Relaxed structures: AuSe

A uniaxial stress strained AuSe along [001]. Positive strain is tensile. The atoms and the rest of the lattice relaxed, so that the only stress is the imposed one.

AuSe (C2/m), relaxed in r2SCAN+D3(BJ) (our DFT code):
{"group": "C2/m", "cell": {"a": 8.357, "b": 3.684, "c": 6.356, "beta": 105.77}, "sites": [["Au", "2a", 0, 0, 0], ["Au", "2d", 0, 0.5, 0.5], ["Se", "4i", 0.1581, 0, 0.7309]]}

AuSe (C2/m), relaxed in r2SCAN+D3(BJ)-ATM+SOC (our DFT code):
{"group": "C2/m", "cell": {"a": 8.491, "b": 3.679, "c": 6.35, "beta": 105.13}, "sites": [["Au", "2a", 0, 0, 0], ["Au", "2d", 0, 0.5, 0.5], ["Se", "4i", 0.1545, 0, 0.7292]]}

AuSe (C2/m), relaxed in HSE06+D3(BJ) (our DFT code):
{"group": "C2/m", "cell": {"a": 8.062, "b": 3.666, "c": 6.299, "beta": 107.25}, "sites": [["Au", "2a", 0, 0, 0], ["Au", "2d", 0, 0.5, 0.5], ["Se", "4i", 0.165, 0, 0.7342]]}

AuSe (C2/m), relaxed in optB88-vdW (SIESTA):
{"group": "C2/m", "cell": {"a": 8.231, "b": 3.777, "c": 6.394, "beta": 107.21}, "sites": [["Au", "2a", 0, 0, 0], ["Au", "2d", 0, 0.5, 0.5], ["Se", "4i", 0.1759, 0, 0.7373]]}

AuSe (C2/m), +0.5% uniaxial strain along [001], relaxed in r2SCAN+D3(BJ) (our DFT code):
{"group": "C2/m", "cell": {"a": 8.324, "b": 3.683, "c": 6.386, "beta": 105.78}, "sites": [["Au", "2a", 0, 0, 0], ["Au", "2d", 0, 0.5, 0.5], ["Se", "4i", 0.1578, 0, 0.7312]]}

AuSe (C2/m), +0.5% uniaxial strain along [001], relaxed in rVV10 (our DFT code):
{"group": "C2/m", "cell": {"a": 8.115, "b": 3.789, "c": 6.631, "beta": 107.33}, "sites": [["Au", "2a", 0, 0, 0], ["Au", "2d", 0, 0.5, 0.5], ["Se", "4i", 0.1637, 0, 0.7365]]}

AuSe (C2/m), +0.5% uniaxial strain along [001], relaxed in r2SCAN+D3(BJ)-ATM+SOC (our DFT code):
{"group": "C2/m", "cell": {"a": 8.456, "b": 3.677, "c": 6.382, "beta": 105.17}, "sites": [["Au", "2a", 0, 0, 0], ["Au", "2d", 0, 0.5, 0.5], ["Se", "4i", 0.1543, 0, 0.7295]]}

AuSe (C2/m), +0.5% uniaxial strain along [001], relaxed in HSE06+D3(BJ) (our DFT code):
{"group": "C2/m", "cell": {"a": 8.032, "b": 3.664, "c": 6.33, "beta": 107.3}, "sites": [["Au", "2a", 0, 0, 0], ["Au", "2d", 0, 0.5, 0.5], ["Se", "4i", 0.1647, 0, 0.7345]]}

AuSe (C2/m), +1% uniaxial strain along [001], relaxed in r2SCAN+D3(BJ) (our DFT code):
{"group": "C2/m", "cell": {"a": 8.288, "b": 3.681, "c": 6.418, "beta": 105.84}, "sites": [["Au", "2a", 0, 0, 0], ["Au", "2d", 0, 0.5, 0.5], ["Se", "4i", 0.1576, 0, 0.7315]]}

AuSe (C2/m), +1% uniaxial strain along [001], relaxed in rVV10 (our DFT code):
{"group": "C2/m", "cell": {"a": 8.082, "b": 3.787, "c": 6.664, "beta": 107.42}, "sites": [["Au", "2a", 0, 0, 0], ["Au", "2d", 0, 0.5, 0.5], ["Se", "4i", 0.1635, 0, 0.7369]]}

AuSe (C2/m), +1% uniaxial strain along [001], relaxed in r2SCAN+D3(BJ)-ATM+SOC (our DFT code):
{"group": "C2/m", "cell": {"a": 8.421, "b": 3.676, "c": 6.414, "beta": 105.22}, "sites": [["Au", "2a", 0, 0, 0], ["Au", "2d", 0, 0.5, 0.5], ["Se", "4i", 0.154, 0, 0.7298]]}

AuSe (C2/m), +1% uniaxial strain along [001], relaxed in HSE06+D3(BJ) (our DFT code):
{"group": "C2/m", "cell": {"a": 8.002, "b": 3.662, "c": 6.361, "beta": 107.35}, "sites": [["Au", "2a", 0, 0, 0], ["Au", "2d", 0, 0.5, 0.5], ["Se", "4i", 0.1644, 0, 0.7347]]}

AuSe (C2/m), +1.5% uniaxial strain along [001], relaxed in r2SCAN+D3(BJ) (our DFT code):
{"group": "C2/m", "cell": {"a": 8.253, "b": 3.68, "c": 6.45, "beta": 105.9}, "sites": [["Au", "2a", 0, 0, 0], ["Au", "2d", 0, 0.5, 0.5], ["Se", "4i", 0.1574, 0, 0.7318]]}

AuSe (C2/m), +1.5% uniaxial strain along [001], relaxed in rVV10 (our DFT code):
{"group": "C2/m", "cell": {"a": 8.05, "b": 3.786, "c": 6.697, "beta": 107.52}, "sites": [["Au", "2a", 0, 0, 0], ["Au", "2d", 0, 0.5, 0.5], ["Se", "4i", 0.1633, 0, 0.7373]]}

AuSe (C2/m), +1.5% uniaxial strain along [001], relaxed in r2SCAN+D3(BJ)-ATM+SOC (our DFT code):
{"group": "C2/m", "cell": {"a": 8.386, "b": 3.674, "c": 6.445, "beta": 105.27}, "sites": [["Au", "2a", 0, 0, 0], ["Au", "2d", 0, 0.5, 0.5], ["Se", "4i", 0.1537, 0, 0.7301]]}

AuSe (C2/m), +1.5% uniaxial strain along [001], relaxed in HSE06+D3(BJ) (our DFT code):
{"group": "C2/m", "cell": {"a": 7.972, "b": 3.66, "c": 6.393, "beta": 107.4}, "sites": [["Au", "2a", 0, 0, 0], ["Au", "2d", 0, 0.5, 0.5], ["Se", "4i", 0.1641, 0, 0.735]]}

AuSe (C2/m), +1.5% uniaxial strain along [001], relaxed in optB88-vdW (SIESTA):
{"group": "C2/m", "cell": {"a": 8.123, "b": 3.774, "c": 6.482, "beta": 107.34}, "sites": [["Au", "2a", 0, 0, 0], ["Au", "2d", 0, 0.5, 0.5], ["Se", "4i", 0.176, 0, 0.7382]]}

AuSe (C2/m), +1.5% uniaxial strain along [001], other dimensions held, relaxed in r2SCAN+D3(BJ) (our DFT code):
{"group": "C2/m", "cell": {"a": 8.368, "b": 3.684, "c": 6.45, "beta": 105.97}, "sites": [["Au", "2a", 0, 0, 0], ["Au", "2d", 0, 0.5, 0.5], ["Se", "4i", 0.155, 0, 0.7318]]}

AuSe (C2/m), +1.5% uniaxial strain along [001], other dimensions held, relaxed in rVV10 (our DFT code):
{"group": "C2/m", "cell": {"a": 8.16, "b": 3.79, "c": 6.697, "beta": 107.48}, "sites": [["Au", "2a", 0, 0, 0], ["Au", "2d", 0, 0.5, 0.5], ["Se", "4i", 0.1607, 0, 0.7369]]}

AuSe (C2/m), +1.5% uniaxial strain along [001], other dimensions held, relaxed in r2SCAN+D3(BJ)-ATM+SOC (our DFT code):
{"group": "C2/m", "cell": {"a": 8.501, "b": 3.679, "c": 6.445, "beta": 105.36}, "sites": [["Au", "2a", 0, 0, 0], ["Au", "2d", 0, 0.5, 0.5], ["Se", "4i", 0.1515, 0, 0.7302]]}

AuSe (C2/m), +1.5% uniaxial strain along [001], other dimensions held, relaxed in HSE06+D3(BJ) (our DFT code):
{"group": "C2/m", "cell": {"a": 8.072, "b": 3.666, "c": 6.393, "beta": 107.49}, "sites": [["Au", "2a", 0, 0, 0], ["Au", "2d", 0, 0.5, 0.5], ["Se", "4i", 0.162, 0, 0.735]]}
